Crystal record: Ni3AuC (Pm-3m)

Ni3AuC was modelled from Ni3AuO (Pm-3m) by replacing O by C.

We optimised the atoms and lattice with plane-wave r2SCAN in VASP, keeping the symmetry. We then ran the hybrid HSE06 (VASP) on the result. For comparison we relaxed it with PBEsol (VASP).

Computing times, on virtual CPUs of a shared Intel Xeon server
Method | k-points | One run
r2SCAN (VASP) | 9×9×9 | not given
PBEsol (VASP) | 9×9×9 | not given
r2SCAN+rVV10 (VASP) | 9×9×9 | not given
HSE06 (VASP) | 8×8×8 | not given
RPA@PBEsol (VASP) | n/a | not given
PBEsol+DMFT (w2dynamics) | 18×18×18 | 6.4 min on 8 CPUs
One run is the wall time to compute the 5-atom cell from scratch, at fixed geometry with those k-points, plus any analysis of its bands, orbitals and charges, which differs between methods. HSE06 (VASP) takes its exact exchange from every second k-point along each axis. The RPA's time for a cell covers about twenty starts of its program, on the primitive cell and several k-meshes, which count as one run. DMFT's k-points and times are for primitive cells, which can have fewer atoms, and one run covers its bands and all the iterations of its loop.

r2SCAN tends to overstate a metal's moments. The formation energy's elemental references include diamond-cubic C. HSE06 tends to make a metal's bands too wide and its moments too large, so a GGA is often nearer to measurement. The density of states is a broadened average over interpolated bands, and can be 20% or more from the value at the Fermi level itself. The spins were started parallel, and another order may lie lower.

{"space_group": "Pm-3m (No. 221)", "abc_angstrom": [3.814, 3.814, 3.814], "angles": [90, 90, 90], "sites": [["C", "1b", 0.5, 0.5, 0.5], ["Ni", "3c", 0, 0.5, 0.5], ["Au", "1a", 0, 0, 0]]}

At 0 K, SOGGA in the program VASP finds no imaginary vibration at the zone centre. In r2SCAN it is unstable against its elements. The RPA's numerical error is about 5 meV per atom in a crystal with a clear gap and 15 in one without, or at times three times that, so it doesn't resolve smaller differences. Its formation energies count from magnetic elements whose own energies can be 0.1 to 0.2 eV per atom off. In RPA@PBEsol (VASP), at the r2SCAN geometry and so with some strain energy, this crystal's formation energy from the elements is 0.099 eV/atom.

Property | Method and value
Formation energy (eV/atom) | r2SCAN gives 0.084, PBEsol gives 0.063
Spin moment per atom (μB) | r2SCAN gives 0.19, HSE06 gives 0.20, PBEsol gives 0.11
Volume per atom (Å³) | r2SCAN gives 11.10, PBEsol gives 10.90
Bulk modulus (GPa) | r2SCAN gives 222, PBEsol gives 234
Density of states at E_F (states/eV per atom) | r2SCAN gives 0.65, HSE06 gives 0.23, PBEsol gives 0.96
Shear modulus (GPa) | r2SCAN gives 72, PBEsol gives 64

It has no band gap in r2SCAN, and the states at the Fermi level are mainly Ni d. It has none in HSE06 either. Dynamical mean-field theory (PBEsol+DMFT in w2dynamics; U = 8.9 eV and J = 0.93 eV on Ni d) describes the paramagnet at 600 K. Such results depend on U and J. The paramagnet is a Fermi liquid. It has a mass enhancement of 1.6 and no large unscreened d moment.